Relaxed structures: SiC

In SiC, one Si atom in 24 (site 3 of 3) was replaced by Al or Bi. All runs used one cell of 48 atoms, in which the atoms and the lattice relaxed.

Bi substituting for Si (site 3 of 3) in SiC (P63mc), 1 in 24, relaxed in PBE:
{"group": "P3m1", "cell": {"a": 6.248, "c": 15.314}, "sites": [["Bi", "1a", 0, 0, 0.4982], ["C", "1a", 0, 0, 0.3555], ["C", "1a", 0, 0, 0.8748], ["C", "1b", "1/3", "2/3", 0.2076], ["C", "1b", "1/3", "2/3", 0.5418], ["C", "1c", "2/3", "1/3", 0.039], ["C", "1c", "2/3", "1/3", 0.7146], ["C", "3d", 0.0014, 0.5007, 0.8753], ["C", "3d", 0.1668, 0.3336, 0.0411], ["C", "3d", 0.1669, 0.3337, 0.709], ["C", "3d", 0.3368, 0.1684, 0.2043], ["C", "3d", 0.3706, 0.1853, 0.5488], ["C", "3d", 0.5005, 0.0009, 0.3742], ["Si", "1a", 0, 0, 0], ["Si", "1b", "1/3", "2/3", 0.3319], ["Si", "1b", "1/3", "2/3", 0.6677], ["Si", "1c", "2/3", "1/3", 0.162], ["Si", "1c", "2/3", "1/3", 0.8373], ["Si", "3d", 0.001, 0.5005, 0.9998], ["Si", "3d", 0.1669, 0.3337, 0.8344], ["Si", "3d", 0.1672, 0.3343, 0.165], ["Si", "3d", 0.3389, 0.1694, 0.6725], ["Si", "3d", 0.341, 0.1705, 0.327], ["Si", "3d", 0.5004, 0.0008, 0.5001]]}
